Relaxed structures: AlPS4

In AlPS4, one S atom in 16 (site 2 of 2) was replaced by F or Br. All runs used one cell of 24 atoms, in which the atoms and the lattice relaxed.

F substituting for S (site 2 of 2) in AlPS4 (P222), 1 in 16, spin-polarized, relaxed in PBE+D3(BJ) (VASP):
24
Lattice="6.0242 5.896 -0.1325 5.5289 -5.4011 -0.1047 -5.5812 -0.2232 -8.7431" pbc="T T T"
Al 5.9 0.29 -8.958
S 4.637 -1.265 -7.913
S 1.085 -4.033 -7.755
S -1.185 -1.429 -7.824
S 1.44 1.504 -7.827
S 1.55 -1.098 -5.626
S -1.091 1.224 -5.563
S 1.835 4.582 -5.599
S 4.558 1.195 -5.31
Al -2.594 -0.045 -4.477
P 0.223 0.015 -4.496
P 6.189 0.311 -4.428
Al 3.036 -0.105 -4.229
S 7.452 1.681 -3.557
S 4.997 4.618 -3.604
S 1.428 1.202 -3.32
F 3.814 -1.135 -3.153
S 6.738 -1.365 -1.347
S 4.659 1.911 -1.323
S 4.262 -3.831 -1.209
S 1.2 -1.551 -0.98
P 5.507 -2.553 -0.181
Al 5.701 0.266 -0.187
P 5.906 3.093 -0.157

Br substituting for S (site 2 of 2) in AlPS4 (P222), 1 in 16, spin-polarized, relaxed in PBE+D3(BJ) (VASP):
24
Lattice="6.0068 5.897 -0.152 5.518 -5.4109 0.0792 -5.7036 -0.0523 -9.27" pbc="T T T"
Al 0.044 0.128 -9.26
P 0.186 2.962 -9.337
P -0.108 -2.703 -9.181
Al 5.798 0.367 -9.206
S 4.515 -1.164 -8.155
S 1.329 1.659 -8.212
S -1.267 -1.34 -8.15
S 1.014 -3.965 -7.984
S 1.411 -0.915 -5.958
S -1.261 1.322 -5.971
S 1.693 4.72 -5.946
S 4.456 1.446 -5.651
Al -2.733 0.097 -4.796
P 0.075 0.204 -4.843
P 6.013 0.508 -4.667
Al 2.883 0.177 -4.629
S 7.279 1.865 -3.777
S -1.133 -1.042 -3.716
S 1.258 1.444 -3.704
Br 3.925 -1.288 -3.185
S 4.685 1.769 -1.199
S 4.368 -3.926 -0.966
S 1.138 -1.646 -0.974
S 6.875 -1.475 -1.032
